Orthorhombic Th2FeN3 from first principles

Th2FeN3 was derived from Th2MnN3 (Immm) by replacing Mn by Fe.

How was it computed?
Structure relaxed by r2SCAN in our DFT code. Relaxed separately: PBEsol (VASP) and the machine-learned potential MACE-MPA-0.

Computing times, on virtual CPUs of a shared Intel Xeon (Granite Rapids) server
Method | k-points | One run
r2SCAN (our DFT code) | 6×6×6 | 3.4 min on 1 CPU
r2SCAN (VASP) | 6×6×6 | not given
PBEsol (VASP) | 6×6×6 | not given
MACE-MPA-0 | n/a | under 1 s on 1 CPU
One run is the wall time to compute the 12-atom cell from scratch, at fixed geometry with those k-points, plus any analysis of its bands, orbitals and charges, which differs between methods.

The properties listed below are for a state with no moment on Fe. The density of states is a broadened average over interpolated bands, and can be 20% or more from the value at the Fermi level itself.

What does the calculation predict?
Property | Method and value
Formation energy (eV/atom) | r2SCAN gives −1.388, PBEsol gives −1.465, MACE-MPA-0 gives −1.346
Volume per atom (Å³) | r2SCAN gives 14.06, PBEsol gives 13.71, MACE-MPA-0 gives 14.30
Bulk modulus (GPa) | MACE-MPA-0 gives 181
Density of states within 0.4 eV of E_F (states/eV per atom) | r2SCAN gives 0.39, PBEsol gives 0.43

It has no band gap in r2SCAN, and the states at the Fermi level are mainly Fe d.

What is known of its stability?
At 0 K, MACE-MPA-0 finds no imaginary vibration in a supercell of 48 atoms.

Where are the atoms?
The crystal is orthorhombic (Immm). Its 12-atom cell in JSON:
{"lattice_angstrom": [[-3.6926, 0.0, 3.5802], [3.692, 0.0, 3.5814], [1.8463, 6.379, -1.7901]], "species": ["N", "N", "N", "N", "N", "N", "Fe", "Fe", "Th", "Th", "Th", "Th"], "fractional": [[0.8337, 0.0, 0.6673], [0.1663, 0.0, 0.3327], [0.75, 0.25, 0.0], [0.3337, 0.5, 0.6673], [0.6663, 0.5, 0.3327], [0.25, 0.75, 0.0], [0.0, 0.0, 0.0], [0.5, 0.5, 0.0], [0.6425, 0.0, 0.285], [0.3575, 0.0, 0.715], [0.1425, 0.5, 0.285], [0.8575, 0.5, 0.715]]}